Computed properties of Mg2SnZn2O5 (R3m)

Mg2SnZn2O5 was built from Mg2CdZn2O5 (R3m; itself made from ZnO by substitution) by replacing Cd by Sn.

VASP relaxed the cell in PBE, with PBE PAW potentials (O, Mg, Zn, Sn_d), a 520 eV cutoff, Gaussian smearing of 0.02 eV. A copy was also relaxed with the machine-learned potential MACE-MPA-0.

Computing times, on virtual CPUs of a shared server
Method | k-points | One run
PBE (VASP) | 9×9×9 | 4.4 min on 1 CPU
MACE-MPA-0 | n/a | under 1 s on 1 CPU
One run is the wall time to compute the 10-atom cell from scratch, at fixed geometry with those k-points, plus any analysis of its bands, orbitals and charges, which differs between methods.

A machine-learned potential finds that this structure, once disturbed, distorts and gains at least 12 meV per atom.

{"space_group": "R3m (No. 160, hexagonal axes)", "abc_angstrom": [3.3, 3.3, 42.768], "angles": [90, 90, 120], "sites": [["O", "3a", 0, 0, 0.3611], ["O", "3a", 0, 0, 0.7547], ["O", "3a", 0, 0, 0.1501], ["O", "3a", 0, 0, 0.5456], ["O", "3a", 0, 0, 0.9397], ["Mg", "3a", 0, 0, 0.4083], ["Mg", "3a", 0, 0, 0.5928], ["Zn", "3a", 0, 0, 0.8022], ["Zn", "3a", 0, 0, 0.1976], ["Sn", "3a", 0, 0, 0.998]]}

Mg has 4 O at 1.98 to 2.02 Å; Zn has 4 O at 2.00 to 2.03 Å; Sn has 4 O at 2.29 to 2.49 Å.

Method | Formation energy (eV/atom) | Volume per atom (Å³)
PBE | −1.773 | 13.44
MACE-MPA-0 | −1.915 | 13.50

It has no band gap in PBE. mBJ in the program VASP has no result, as it failed a test of convergence.

At 0 K, MACE-MPA-0 finds it unstable against strain.